Trigonal Ta2RuAl3 from first principles

This crystal was built from Hf2RuAl3 (R-3m) by replacing Hf by Ta.

How was it computed?
Structure relaxed by r2SCAN in our DFT code. Relaxed separately: the hybrid HSE06 (our DFT code).

Computing times, on virtual CPUs of a shared AMD EPYC server
Method | k-points | One run
r2SCAN (our DFT code) | 8×8×8 | 31 s on 1 CPU
LAK (VASP) | 8×8×8 | not given
HSE06 (our DFT code) | 7×7×7 | 52 s on 2 CPUs
HISS (our DFT code) | 7×7×7 | 53 s on 2 CPUs
PBEsol+DMFT (w2dynamics) | 10×10×10 | not given
One run is the wall time to compute the 6-atom cell from scratch, at fixed geometry with those k-points, plus any analysis of its bands, orbitals and charges, which differs between methods. DMFT's k-points and times are for primitive cells, which can have fewer atoms, and one run covers its bands and all the iterations of its loop.

The plasma energy is the unscreened one, from the bands' slopes on the Fermi surface, which was sampled on a fine grid of its own, and not on the k-mesh. It is not the plasmon's energy, which is shifted by transitions between bands. Among metals that have been measured, Drude fits to optical data mostly come within 10% of such values for simple and noble metals. They are up to about 40% lower for transition metals and their compounds, and lower still for strongly correlated ones. The mean over directions is a root mean square. Spin-orbit coupling can matter with Ta: in tests on metals with 5d elements, it lowered the plasma energy by 5% typically and 17% at most. The resistivity is only the part that phonons cause in a perfect, ordered crystal, by the Boltzmann equation with harmonic phonons and no thermal expansion. ABINIT's is scaled to our DFT code's PBEsol plasma energy. In tests, half of 74 compounds measured 1.1 to 2 times r2SCAN's value, or 1.2 to 2.1 times PBEsol's, in part from their defects. A quarter measured more, carbides often several times as much, and a few about a third less than was computed. Spin-orbit coupling is left out, and can matter with Ta: in tests with Ta, W, Re, Ir and Pt, leaving it out put the resistivity 4 to 36% low. With a mean free path under about 3 nm a real metal's resistivity begins to saturate. That is left out, and may be why PBEsol puts titanium's and vanadium's about 25% high. Vanadium's is 60% high in r2SCAN, which makes its coupling too strong. The mean over directions is the inverse of the mean conductivity, and is near a polycrystal's value. HSE06 tends to make a metal's bands too wide and its moments too large, so a GGA is often nearer to measurement.

Where are the atoms?
The crystal is trigonal (R-3m). Its primitive cell in POSCAR format:
Ta2RuAl3
1.0
2.5559 1.4757 4.0531
-2.5559 1.4757 4.0531
0 -2.9513 4.0531
Al Ru Ta
3 1 2
Direct
0 0 0.5
0.5 0 0
0 0.5 0
0 0 0
0.3788 0.3788 0.3788
0.6212 0.6212 0.6212

What does the calculation predict?
Property | r2SCAN | HSE06
Formation energy (eV/atom) | −0.486 | −0.523
Volume per atom (Å³) | 15.29 | 15.22
Resistivity from phonons at 300 K (mean over directions), in μΩ cm | 52.3 | n/a
Drude plasma energy (mean over directions), in eV | 4.14 | n/a

It has no band gap in r2SCAN, and the states at the Fermi level are mainly Ta d and Ru d. It has none in HSE06 or HISS either. Dynamical mean-field theory (PBEsol+DMFT in w2dynamics; U = 4.7 eV and J = 0.62 eV on Ru d) describes the paramagnet at 600 K. Such results depend on U and J. The paramagnet is a Fermi liquid. It has a mass enhancement of 1.0 and no large unscreened d moment.

What is known of its stability?
At 0 K, r2SCAN finds no imaginary vibration in a supercell of 48 atoms.